GeHfTe3 (R3m)

This crystal was derived from PbHfTe3 (R3m; itself made from Bi2Te3 by substitution) by replacing Pb by Ge.

Structure relaxed by rev-vdW-DF2 in the program VASP.

Computing times, on virtual CPUs of a shared server
Method | k-points | One run
rev-vdW-DF2 (VASP) | 10×10×10 | 2.4 min on 8 CPUs
One run is the wall time to compute the 5-atom cell from scratch, at fixed geometry with those k-points, plus any analysis of its bands, orbitals and charges, which differs between methods.

The density of states is a broadened average over interpolated bands, and can be 20% or more from the value at the Fermi level itself.

The crystal is trigonal, R3m (No. 160, hexagonal axes), with a = 3.968 Å, c = 32.083 Å. Its sites are Te 3a (0, 0, 0.7843), 3a (0, 0, 0.0075), 3a (0, 0, 0.2152); Hf 3a (0, 0, 0.3966); Ge 3a (0, 0, 0.5964).

Property | rev-vdW-DF2
Formation energy (eV/atom) | −0.517
Volume per atom (Å³) | 29.17
Density of states at E_F (states/eV per atom) | 0.26

It has no band gap in rev-vdW-DF2, and the states at the Fermi level are mainly Hf d and Te p. Local-orbital LDA in the program SIESTA disagrees on the volume per atom, giving 27.08 Å³.